Ag2PdSn (Pm)

The starting structure is that of Ag3Sn (Pmmn), with 1/3 of the Ag replaced by Pd in one ordered arrangement.

PBE: plane-wave DFT (VASP), gave the structure
SevenNet-l3i5: machine-learned potential, relaxed for itself
r2SCAN: meta-GGA DFT (VASP), relaxed for itself

Computing times, on virtual CPUs of a shared server
Method | k-points | One run
PBE (VASP) | 7×7×6 | 3.4 min on 2 CPUs
r2SCAN (VASP) | 7×7×6 | 2.8 min on 6 CPUs
SevenNet-l3i5 | n/a | under 1 s on 1 CPU
One run is the wall time to compute the 8-atom cell from scratch, at fixed geometry with those k-points, plus any analysis of its bands, orbitals and charges, which differs between methods.

The density of states is a broadened average over interpolated bands, and can be 20% or more from the value at the Fermi level itself.

Property | PBE | SevenNet-l3i5 | r2SCAN
Formation energy (eV/atom) | −0.170 | −0.198 | −0.158
Volume per atom (Å³) | 18.26 | 18.27 | 17.71
Bulk modulus (GPa) | n/a | 95 | n/a
Density of states at E_F (states/eV per atom) | 0.40 | n/a | 0.36

It has no band gap in PBE.

At 0 K, SevenNet-l3i5 finds no imaginary vibration in a supercell of 64 atoms.

The crystal is monoclinic (Pm). Its primitive cell in JSON:
{"lattice_angstrom": [[5.2205, 0.0, -0.0005], [0.0, 4.7485, 0.0], [-0.0456, 0.0, 5.8937]], "species": ["Pd", "Pd", "Ag", "Ag", "Ag", "Ag", "Sn", "Sn"], "fractional": [[0.3484, 0.5, 0.0075], [0.8285, 0.5, 0.7468], [0.6714, 0.0, 0.4862], [0.1483, 0.0, 0.7578], [0.166, 0.0, 0.2536], [0.8504, 0.5, 0.2411], [0.6553, 0.0, 0.9834], [0.3317, 0.5, 0.5236]]}